Relaxed structures: V2TaNbO8

In V2TaNbO8, every V atom was replaced by Al or Ti. Each began in the structure of V2TaNbO8, and the atoms and the lattice relaxed within its symmetry.

Al2TaNbO8 (C2/m), held on the lattice of V2TaNbO8, relaxed in PBE (VASP):
{"group": "C2/m", "cell": {"a": 9.442, "b": 6.041, "c": 4.721, "beta": 90.98}, "sites": [["Al", "4f", 0.25, 0.25, 0.5], ["Nb", "2b", 0, 0.5, 0], ["O", "4i", 0.1536, 0.5, 0.307], ["O", "4i", 0.1538, 0, 0.3077], ["O", "8j", 0.0983, 0.25, 0.8033], ["Ta", "2a", 0, 0, 0]]}
